Computed properties of In2AlGaSbAs3 (R3m)

This crystal was built from In2Ga2PAs3 (R3m; itself made from InAs by substitution) by making a 1 + 1 superlattice of Ga and Al (0001) planes, then replacing P by Sb.

VASP relaxed the cell in PBE, with PBE PAW potentials (Al, Ga_d, As, In_d, Sb), a 520 eV cutoff, Gaussian smearing of 0.1 eV. A copy was also relaxed with the machine-learned potential MACE-MPA-0.

Computing times, on virtual CPUs of a shared server
Method | k-points | One run
PBE (VASP) | 10×10×10 | 3.4 min on 4 CPUs
MACE-MPA-0 | n/a | under 1 s on 1 CPU
One run is the wall time to compute the 8-atom cell from scratch, at fixed geometry with those k-points, plus any analysis of its bands, orbitals and charges, which differs between methods.

{"space_group": "R3m (No. 160, hexagonal axes)", "abc_angstrom": [4.312, 4.312, 42.174], "angles": [90, 90, 120], "sites": [["Sb", "3a", 0, 0, 0.7521], ["Al", "3a", 0, 0, 0.4411], ["Ga", "3a", 0, 0, 0.9364], ["As", "3a", 0, 0, 0.9955], ["As", "3a", 0, 0, 0.4998], ["As", "3a", 0, 0, 0.2522], ["In", "3a", 0, 0, 0.6843], ["In", "3a", 0, 0, 0.1887]]}

Al has 1 As at 2.47 and 3 Sb at 2.66 Å; Ga has 4 As at 2.49 to 2.60 Å.

Property | PBE | MACE-MPA-0
Formation energy (eV/atom) | −0.241 | −0.242
Volume per atom (Å³) | 28.30 | 28.25
Bulk modulus (GPa) | n/a | 51

It has no band gap in PBE. The tight-binding model GFN1-xTB has no result, as it failed a test of convergence.

At 0 K, MACE-MPA-0 finds no imaginary vibration in a supercell of 32 atoms.